Relaxed structures: CrS2

In CrS2, every S atom was replaced by O, Se or Te. Each began in the structure of CrS2, and the atoms and the lattice relaxed within its symmetry.

CrS2 (Pa-3), spin-polarized, relaxed in TM (VASP):
{"group": "Pa-3", "cell": {"a": 5.695}, "sites": [["Cr", "4a", 0, 0, 0], ["S", "8c", 0.1273, 0.6273, 0.8727]]}

CrS2 (Pa-3), spin-polarized, relaxed in HISS (our DFT code):
{"group": "Pa-3", "cell": {"a": 5.791}, "sites": [["Cr", "4a", 0, 0, 0], ["S", "8c", 0.1273, 0.6273, 0.8727]]}

CrO2 (Pa-3), spin-polarized, relaxed in r2SCAN (our DFT code):
{"group": "Pa-3", "cell": {"a": 4.715}, "sites": [["Cr", "4a", 0, 0, 0], ["O", "8c", 0.1473, 0.6473, 0.8527]]}

CrO2 (Pa-3), spin-polarized, relaxed in PBEsol (our DFT code):
{"group": "Pa-3", "cell": {"a": 4.681}, "sites": [["Cr", "4a", 0, 0, 0], ["O", "8c", 0.1504, 0.6504, 0.8496]]}

CrO2 (Pa-3), spin-polarized, relaxed in r2SCAN+rVV10 (our DFT code):
{"group": "Pa-3", "cell": {"a": 4.703}, "sites": [["Cr", "4a", 0, 0, 0], ["O", "8c", 0.1471, 0.6471, 0.8529]]}

CrO2 (Pa-3), spin-polarized, relaxed in TM (VASP):
{"group": "Pa-3", "cell": {"a": 4.722}, "sites": [["Cr", "4a", 0, 0, 0], ["O", "8c", 0.1477, 0.6477, 0.8523]]}

CrO2 (Pa-3), spin-polarized, relaxed in HISS (our DFT code):
{"group": "Pa-3", "cell": {"a": 4.74}, "sites": [["Cr", "4a", 0, 0, 0], ["O", "8c", 0.1283, 0.6283, 0.8717]]}

CrO2 (Pa-3), spin-polarized, relaxed in HSE06 (our DFT code):
{"group": "Pa-3", "cell": {"a": 4.736}, "sites": [["Cr", "4a", 0, 0, 0], ["O", "8c", 0.1333, 0.6333, 0.8667]]}

CrSe2 (Pa-3), spin-polarized, relaxed in r2SCAN (our DFT code):
{"group": "Pa-3", "cell": {"a": 6.122}, "sites": [["Cr", "4a", 0, 0, 0], ["Se", "8c", 0.1312, 0.6312, 0.8688]]}

CrSe2 (Pa-3), spin-polarized, relaxed in PBEsol (our DFT code):
{"group": "Pa-3", "cell": {"a": 5.978}, "sites": [["Cr", "4a", 0, 0, 0], ["Se", "8c", 0.1307, 0.6307, 0.8693]]}

CrSe2 (Pa-3), spin-polarized, relaxed in TM (VASP):
{"group": "Pa-3", "cell": {"a": 6.025}, "sites": [["Cr", "4a", 0, 0, 0], ["Se", "8c", 0.1313, 0.6313, 0.8687]]}

CrSe2 (Pa-3), spin-polarized, relaxed in HISS (our DFT code):
{"group": "Pa-3", "cell": {"a": 6.138}, "sites": [["Cr", "4a", 0, 0, 0], ["Se", "8c", 0.131, 0.631, 0.869]]}

CrSe2 (Pa-3), spin-polarized, relaxed in HSE06 (our DFT code):
{"group": "Pa-3", "cell": {"a": 6.121}, "sites": [["Cr", "4a", 0, 0, 0], ["Se", "8c", 0.1311, 0.6311, 0.8689]]}

CrTe2 (Pa-3), spin-polarized, relaxed in r2SCAN (our DFT code):
{"group": "Pa-3", "cell": {"a": 6.721}, "sites": [["Cr", "4a", 0, 0, 0], ["Te", "8c", 0.1303, 0.6303, 0.8697]]}

CrTe2 (Pa-3), spin-polarized, relaxed in PBEsol (our DFT code):
{"group": "Pa-3", "cell": {"a": 6.495}, "sites": [["Cr", "4a", 0, 0, 0], ["Te", "8c", 0.1346, 0.6346, 0.8654]]}

CrTe2 (Pa-3), spin-polarized, relaxed in r2SCAN+rVV10 (our DFT code):
{"group": "Pa-3", "cell": {"a": 6.672}, "sites": [["Cr", "4a", 0, 0, 0], ["Te", "8c", 0.1316, 0.6316, 0.8684]]}

CrTe2 (Pa-3), spin-polarized, relaxed in TM (VASP):
{"group": "Pa-3", "cell": {"a": 6.516}, "sites": [["Cr", "4a", 0, 0, 0], ["Te", "8c", 0.1346, 0.6346, 0.8654]]}

CrTe2 (Pa-3), spin-polarized, relaxed in HISS (our DFT code) (doubtful):
{"group": "Pa-3", "cell": {"a": 6.877}, "sites": [["Cr", "4a", 0, 0, 0], ["Te", "8c", 0.1151, 0.6151, 0.8849]]}

CrTe2 (Pa-3), spin-polarized, relaxed in HSE06 (our DFT code) (doubtful):
{"group": "Pa-3", "cell": {"a": 6.846}, "sites": [["Cr", "4a", 0, 0, 0], ["Te", "8c", 0.1172, 0.6172, 0.8828]]}

CrSe2 (Pa-3), held on the lattice of CrS2, spin-polarized, relaxed in r2SCAN (our DFT code):
{"group": "Pa-3", "cell": {"a": 5.77}, "sites": [["Cr", "4a", 0, 0, 0], ["Se", "8c", 0.1304, 0.6304, 0.8696]]}

CrSe2 (Pa-3), held on the lattice of CrS2, spin-polarized, relaxed in PBEsol (our DFT code):
{"group": "Pa-3", "cell": {"a": 5.626}, "sites": [["Cr", "4a", 0, 0, 0], ["Se", "8c", 0.1291, 0.6291, 0.8709]]}

CrSe2 (Pa-3), held on the lattice of CrS2, spin-polarized, relaxed in r2SCAN+rVV10 (our DFT code):
{"group": "Pa-3", "cell": {"a": 5.748}, "sites": [["Cr", "4a", 0, 0, 0], ["Se", "8c", 0.1303, 0.6303, 0.8697]]}

CrSe2 (Pa-3), held on the lattice of CrS2, spin-polarized, relaxed in TM (VASP):
{"group": "Pa-3", "cell": {"a": 5.695}, "sites": [["Cr", "4a", 0, 0, 0], ["Se", "8c", 0.1289, 0.6289, 0.8711]]}

CrSe2 (Pa-3), held on the lattice of CrS2, spin-polarized, relaxed in HISS (our DFT code):
{"group": "Pa-3", "cell": {"a": 5.792}, "sites": [["Cr", "4a", 0, 0, 0], ["Se", "8c", 0.1305, 0.6305, 0.8695]]}

CrSe2 (Pa-3), held on the lattice of CrS2, spin-polarized, relaxed in HSE06 (our DFT code):
{"group": "Pa-3", "cell": {"a": 5.773}, "sites": [["Cr", "4a", 0, 0, 0], ["Se", "8c", 0.1304, 0.6304, 0.8696]]}
